Computed properties of PbSrNb2O6 (P4/mmm)

This crystal was derived from BaSrTi2O6 (P4mm; itself made from BaTiO3 by substitution) by replacing Ba by Pb, then replacing Ti by Sn, then replacing Sn by Nb.

The geometry is from PBE (420 eV cutoff) under symmetry constraints. Values from the machine-learned potential SevenNet-0 follow a separate relaxation.

Computing times, on virtual CPUs of a shared Intel Xeon (Granite Rapids) server
Method | k-points | One run
PBE | 7×7×4 | 26 s on 1 CPU
r2SCAN | 7×7×4 | 41 s on 1 CPU
SevenNet-0 | n/a | under 1 s on 1 CPU
One run is the wall time to compute the 10-atom cell from scratch, at fixed geometry with those k-points, plus any analysis of its bands, orbitals and charges, which differs between methods.

The density of states is a broadened average over interpolated bands, and can be 20% or more from the value at the Fermi level itself.

Formation energy (eV/atom): PBE gives −2.403, SevenNet-0 gives −2.389
Volume per atom (Å³): PBE gives 13.51, SevenNet-0 gives 13.72
Bulk modulus (GPa): SevenNet-0 gives 169
Density of states at E_F (states/eV per atom): PBE gives 0.33

It has no band gap in PBE, and the states at the Fermi level are mainly Nb d.

At 0 K, SevenNet-0 finds it unstable, with imaginary vibration at the zone centre (down to 28i cm⁻¹).

{"space_group": "P4/mmm (No. 123)", "abc_angstrom": [4.073, 4.073, 8.143], "angles": [90, 90, 90], "sites": [["O", "4i", 0, 0.5, 0.2443], ["O", "1a", 0, 0, 0], ["O", "1b", 0, 0, 0.5], ["Nb", "2g", 0, 0, 0.2478], ["Sr", "1c", 0.5, 0.5, 0], ["Pb", "1d", 0.5, 0.5, 0.5]]}